Relaxed structures: HfSn2S3Se3

In HfSn2S3Se3, every Hf atom was replaced by Ge, Zr, Nb or Mo. Each began in the structure of HfSn2S3Se3, and the atoms and the lattice relaxed within its symmetry.

HfSn2S3Se3 (R3), relaxed in r2SCAN+rVV10 (VASP):
{"group": "R3", "cell": {"a": 6.483, "c": 18.389}, "sites": [["Hf", "3a", 0, 0, 0.9836], ["S", "9b", 0.0005, 0.3423, 0.9199], ["Se", "9b", 0.0155, 0.6673, 0.7502], ["Sn", "3a", 0, 0, 0.3366], ["Sn", "3a", 0, 0, 0.6695]]}

HfSn2S3Se3 (R3), relaxed in rev-vdW-DF2 (VASP):
{"group": "R3", "cell": {"a": 6.517, "c": 18.177}, "sites": [["Hf", "3a", 0, 0, 0.0197], ["S", "9b", 0.0089, 0.3338, 0.4153], ["Se", "9b", 0.0006, 0.6885, 0.9145], ["Sn", "3a", 0, 0, 0.329], ["Sn", "3a", 0, 0, 0.662]]}

GeSn2S3Se3 (R3), relaxed in r2SCAN+rVV10 (VASP):
{"group": "R3", "cell": {"a": 6.356, "c": 18.176}, "sites": [["Ge", "3a", 0, 0, 0.9987], ["S", "9b", 0.019, 0.3507, 0.5859], ["Se", "9b", 0.0017, 0.6818, 0.0834], ["Sn", "3a", 0, 0, 0.3294], ["Sn", "3a", 0, 0, 0.6639]]}

GeSn2S3Se3 (R3), relaxed in rev-vdW-DF2 (VASP):
{"group": "R3", "cell": {"a": 6.406, "c": 17.854}, "sites": [["Ge", "3a", 0, 0, 0.0016], ["S", "9b", 0.0026, 0.3166, 0.0834], ["Se", "9b", 0.0162, 0.6694, 0.5806], ["Sn", "3a", 0, 0, 0.3357], ["Sn", "3a", 0, 0, 0.6709]]}

ZrSn2S3Se3 (R3), relaxed in r2SCAN+rVV10 (VASP):
{"group": "R3", "cell": {"a": 6.515, "c": 18.381}, "sites": [["S", "9b", 0.0006, 0.3494, 0.9202], ["Se", "9b", 0.0172, 0.6674, 0.7502], ["Sn", "3a", 0, 0, 0.3383], ["Sn", "3a", 0, 0, 0.671], ["Zr", "3a", 0, 0, 0.9793]]}

ZrSn2S3Se3 (R3), relaxed in rev-vdW-DF2 (VASP):
{"group": "R3", "cell": {"a": 6.545, "c": 18.149}, "sites": [["S", "9b", 0.0154, 0.3338, 0.4149], ["Se", "9b", 0.0008, 0.6909, 0.9145], ["Sn", "3a", 0, 0, 0.3276], ["Sn", "3a", 0, 0, 0.6604], ["Zr", "3a", 0, 0, 0.0238]]}

NbSn2S3Se3 (R3), relaxed in rev-vdW-DF2 (VASP):
{"group": "R3", "cell": {"a": 6.555, "c": 17.756}, "sites": [["Nb", "3a", 0, 0, 0.0245], ["S", "9b", 0.0026, 0.3267, 0.0822], ["Se", "9b", 0.0388, 0.6685, 0.5815], ["Sn", "3a", 0, 0, 0.3248], ["Sn", "3a", 0, 0, 0.6597]]}

MoSn2S3Se3 (R3), relaxed in rev-vdW-DF2 (VASP):
{"group": "R3", "cell": {"a": 6.591, "c": 16.984}, "sites": [["Mo", "3a", 0, 0, 0.0216], ["S", "9b", 0.0049, 0.3118, 0.0841], ["Se", "9b", 0.0407, 0.6708, 0.5798], ["Sn", "3a", 0, 0, 0.3246], ["Sn", "3a", 0, 0, 0.662]]}

GeSn2S3Se3 (R3), held on the lattice of HfSn2S3Se3, relaxed in r2SCAN+rVV10 (VASP):
{"group": "R3", "cell": {"a": 6.483, "c": 18.389}, "sites": [["Ge", "3a", 0, 0, 0.9985], ["S", "9b", 0.0181, 0.3502, 0.5879], ["Se", "9b", 0.0013, 0.6819, 0.0814], ["Sn", "3a", 0, 0, 0.3298], ["Sn", "3a", 0, 0, 0.664]]}

GeSn2S3Se3 (R3), held on the lattice of HfSn2S3Se3, relaxed in rev-vdW-DF2 (VASP):
{"group": "R3", "cell": {"a": 6.518, "c": 18.174}, "sites": [["Ge", "3a", 0, 0, 0.9984], ["S", "9b", 0.0184, 0.3499, 0.5856], ["Se", "9b", 0.0019, 0.6824, 0.0837], ["Sn", "3a", 0, 0, 0.3296], ["Sn", "3a", 0, 0, 0.6641]]}
